Relaxed structures: V7Si

Films of V7Si with (100) faces were cut to different thicknesses. Each has the bulk's composition, and bare surfaces. The in-plane lattice was held at the bulk's, and all atoms relaxed.

The (100) surface of V7Si (I4/mmm), 4.2 Å film, relaxed in r2SCAN:
16
Lattice="11.8168 0 0 0 4.2137 0 0 0 15.0914" pbc="T T F"
V 5.908 2.107 6.353
Si 0 2.107 6.47
V 2.676 2.107 6.48
V 9.141 2.107 6.48
V 4.245 0 6.574
V 7.572 0 6.574
V 1.348 0 6.916
V 10.469 0 6.916
V 4.561 2.107 8.175
V 7.256 2.107 8.175
V 1.664 2.107 8.518
V 10.153 2.107 8.518
V 3.233 0 8.612
Si 5.908 0 8.622
V 8.584 0 8.612
V 0 0 8.738

The (100) surface of V7Si (I4/mmm), 4.2 Å film, relaxed in PBEsol:
16
Lattice="11.7419 0 0 0 4.1812 0 0 0 15.0914" pbc="T T F"
Si 0 2.091 6.446
V 5.871 2.091 6.399
V 2.677 2.091 6.496
V 9.065 2.091 6.496
V 4.234 0 6.582
V 7.508 0 6.582
V 1.351 0 6.891
V 10.39 0 6.891
V 4.519 2.091 8.201
V 7.222 2.091 8.201
V 1.637 2.091 8.509
V 10.105 2.091 8.509
V 3.194 0 8.595
Si 5.871 0 8.646
V 8.548 0 8.595
V 0 0 8.692

The (100) surface of V7Si (I4/mmm), 6.3 Å film, relaxed in r2SCAN:
24
Lattice="11.8168 0 0 0 4.2137 0 0 0 17.1828" pbc="T T F"
V 2.908 2.107 6.468
V 8.909 2.107 6.468
V 1.504 0 6.614
V 4.354 0 6.562
V 7.462 0 6.562
V 10.313 0 6.614
Si 0 2.107 6.566
V 5.908 2.107 6.632
V 0 0 8.591
V 3.006 0 8.591
Si 5.908 0 8.591
V 8.811 0 8.591
V 1.563 2.107 8.591
V 4.431 2.107 8.591
V 7.385 2.107 8.591
V 10.254 2.107 8.591
V 1.504 0 10.569
V 4.354 0 10.621
V 7.462 0 10.621
V 10.313 0 10.569
Si 0 2.107 10.617
V 5.908 2.107 10.551
V 2.908 2.107 10.714
V 8.909 2.107 10.714

The (100) surface of V7Si (I4/mmm), 6.3 Å film, relaxed in PBEsol:
24
Lattice="11.7419 0 0 0 4.1812 0 0 0 17.1828" pbc="T T F"
V 2.905 2.091 6.503
V 8.836 2.091 6.503
V 1.504 0 6.625
V 4.332 0 6.57
V 7.41 0 6.57
V 10.238 0 6.625
Si 0 2.091 6.578
V 5.871 2.091 6.65
V 0 0 8.591
V 2.983 0 8.591
Si 5.871 0 8.591
V 8.759 0 8.591
V 1.553 2.091 8.591
V 4.397 2.091 8.591
V 7.345 2.091 8.591
V 10.189 2.091 8.591
V 5.871 2.091 10.533
V 1.504 0 10.558
V 4.332 0 10.613
V 7.41 0 10.613
V 10.238 0 10.558
Si 0 2.091 10.604
V 2.905 2.091 10.68
V 8.836 2.091 10.68

The (100) surface of V7Si (I4/mmm), 8.4 Å film, relaxed in r2SCAN:
32
Lattice="11.8168 0 0 0 4.2137 0 0 0 19.2742" pbc="T T F"
Si 0 2.107 6.527
V 2.854 2.107 6.474
V 8.963 2.107 6.474
V 1.469 0 6.647
V 4.363 0 6.596
V 7.454 0 6.596
V 10.348 0 6.647
V 5.908 2.107 6.552
V 4.415 2.107 8.489
V 7.402 2.107 8.489
V 0 0 8.61
V 3 0 8.584
V 8.817 0 8.584
V 1.542 2.107 8.588
V 10.275 2.107 8.588
Si 5.908 0 8.661
Si 0 2.107 10.613
V 4.367 0 10.687
V 7.45 0 10.687
V 2.909 2.107 10.691
V 5.908 2.107 10.665
V 8.908 2.107 10.691
V 1.494 0 10.785
V 10.323 0 10.785
V 4.44 2.107 12.627
V 7.377 2.107 12.627
V 0 0 12.722
Si 5.908 0 12.747
V 1.545 2.107 12.678
V 10.272 2.107 12.678
V 3.055 0 12.801
V 8.762 0 12.801

The (100) surface of V7Si (I4/mmm), 8.4 Å film, relaxed in PBEsol:
32
Lattice="11.7419 0 0 0 4.1812 0 0 0 19.2742" pbc="T T F"
Si 0 2.091 6.548
V 2.86 2.091 6.514
V 8.882 2.091 6.514
V 4.339 0 6.609
V 7.403 0 6.609
V 5.871 2.091 6.612
V 1.482 0 6.658
V 10.26 0 6.658
V 4.389 2.091 8.526
V 7.353 2.091 8.526
V 0 0 8.596
V 2.982 0 8.592
V 8.76 0 8.592
V 1.534 2.091 8.591
V 10.208 2.091 8.591
Si 5.871 0 8.66
Si 0 2.091 10.614
V 1.482 0 10.749
V 4.337 0 10.683
V 7.405 0 10.683
V 10.26 0 10.749
V 2.889 2.091 10.682
V 5.871 2.091 10.678
V 8.853 2.091 10.682
V 4.389 2.091 12.617
V 7.353 2.091 12.617
V 0 0 12.663
Si 5.871 0 12.726
V 1.532 2.091 12.665
V 10.21 2.091 12.665
V 3.011 0 12.76
V 8.73 0 12.76

The (100) surface of V7Si (I4/mmm), 10.5 Å film, relaxed in r2SCAN:
40
Lattice="11.8168 0 0 0 4.2137 0 0 0 21.3657" pbc="T T F"
V 2.883 2.107 6.501
V 8.934 2.107 6.501
V 1.504 0 6.597
V 4.369 0 6.577
V 7.447 0 6.577
V 10.313 0 6.597
Si 0 2.107 6.568
V 5.908 2.107 6.586
V 0 0 8.519
V 4.421 2.107 8.527
V 7.396 2.107 8.527
V 2.993 0 8.577
Si 5.908 0 8.643
V 8.824 0 8.577
V 1.539 2.107 8.594
V 10.277 2.107 8.594
V 1.509 0 10.683
V 4.376 0 10.683
V 7.441 0 10.683
V 10.308 0 10.683
Si 0 2.107 10.683
V 2.919 2.107 10.683
V 5.908 2.107 10.683
V 8.897 2.107 10.683
Si 5.908 0 12.722
V 0 0 12.847
V 2.993 0 12.789
V 8.824 0 12.789
V 1.539 2.107 12.772
V 4.421 2.107 12.838
V 7.396 2.107 12.838
V 10.277 2.107 12.772
V 1.504 0 14.768
V 4.369 0 14.789
V 7.447 0 14.789
V 10.313 0 14.768
Si 0 2.107 14.798
V 5.908 2.107 14.78
V 2.883 2.107 14.864
V 8.934 2.107 14.864

The (100) surface of V7Si (I4/mmm), 10.5 Å film, relaxed in PBEsol:
40
Lattice="11.7419 0 0 0 4.1812 0 0 0 21.3657" pbc="T T F"
V 2.881 2.091 6.542
V 8.861 2.091 6.542
V 1.512 0 6.621
V 4.35 0 6.606
V 7.392 0 6.606
V 10.229 0 6.621
Si 0 2.091 6.59
V 5.871 2.091 6.64
V 0 0 8.524
V 2.969 0 8.592
V 8.773 0 8.592
V 1.526 2.091 8.606
V 4.389 2.091 8.559
V 7.353 2.091 8.559
V 10.216 2.091 8.606
Si 5.871 0 8.661
V 1.497 0 10.683
V 4.337 0 10.683
V 7.405 0 10.683
V 10.245 0 10.683
Si 0 2.091 10.683
V 2.895 2.091 10.683
V 5.871 2.091 10.683
V 8.846 2.091 10.683
Si 5.871 0 12.705
V 0 0 12.842
V 2.969 0 12.774
V 8.773 0 12.774
V 1.526 2.091 12.76
V 4.389 2.091 12.807
V 7.353 2.091 12.807
V 10.216 2.091 12.76
V 1.512 0 14.744
V 10.229 0 14.744
V 5.871 2.091 14.726
V 4.35 0 14.76
V 7.392 0 14.76
Si 0 2.091 14.776
V 2.881 2.091 14.823
V 8.861 2.091 14.823
